Relaxed structures: CaBe2Ge2

One point defect at a time was put into CaBe2Ge2: Ge-on-Be antisite (5-fold site); Ge vacancy (4-fold site); Ca interstitial. The perfect cell has 30 atoms. Its lattice was held, and the atoms relaxed.

A neutral Ge-on-Be antisite (5-fold site) in CaBe2Ge2 (P4/nmm), 30-atom cell, relaxed in PBE (GPAW):
{"group": "Cmm2", "cell": {"a": 5.715, "b": 17.145, "c": 9.891}, "sites": [["Be", "2b", 0, 0.5, 0.1323], ["Be", "4c", 0.25, 0.25, 0.5006], ["Be", "4e", 0, 0.1677, 0.1359], ["Be", "4e", 0, 0.3316, 0.8657], ["Be", "8f", 0.2394, 0.4134, 0.4965], ["Ca", "2a", 0, 0, 0.252], ["Ca", "2b", 0, 0.5, 0.7424], ["Ca", "4e", 0, 0.1684, 0.7442], ["Ca", "4e", 0, 0.3313, 0.2601], ["Ge", "2a", 0, 0, 0.609], ["Ge", "2a", 0, 0, 0.8624], ["Ge", "2b", 0, 0.5, 0.3654], ["Ge", "4c", 0.25, 0.25, 0.0015], ["Ge", "4e", 0, 0.1667, 0.3683], ["Ge", "4e", 0, 0.3325, 0.6339], ["Ge", "8f", 0.2364, 0.4101, 0.0075]]}

A neutral Ca interstitial in CaBe2Ge2 (P4/nmm), 30-atom cell, relaxed in PBE (GPAW):
31
Lattice="4.041 4.041 0 -8.0821 4.041 0 0 0 9.8909" pbc="T T T"
Be -5.98 4.039 1.206
Be -1.958 4.057 1.206
Be 2.143 4.098 1.158
Ca 0.151 2.106 1.391
Ca -3.97 2.006 2.397
Ca -3.99 6.068 2.397
Ge -6.002 4.02 3.538
Ge -1.977 4.035 3.538
Ge 2.026 3.982 3.594
Ca -0.019 1.936 3.798
Be -3.999 4.02 4.848
Be -1.977 6.039 4.848
Be -2.316 2.077 4.935
Be -0.028 4.309 4.943
Be -5.729 5.968 4.943
Be -3.92 7.722 4.935
Ge -4.105 2.105 6.23
Ge -3.891 5.932 6.23
Ge 0.075 2.031 6.338
Ca 2.097 4.052 7.19
Ca -1.945 4.021 7.313
Ca -6.017 4.051 7.313
Be -4.029 2.113 8.453
Be 0.096 2.052 8.535
Be -3.884 6.008 8.453
Ge -2.059 2.057 9.676
Ge 0.085 4.228 9.665
Ge -5.809 6.081 9.665
Ge -3.939 7.978 9.676
Ge -3.965 4.052 9.812
Ge -1.945 6.072 9.812
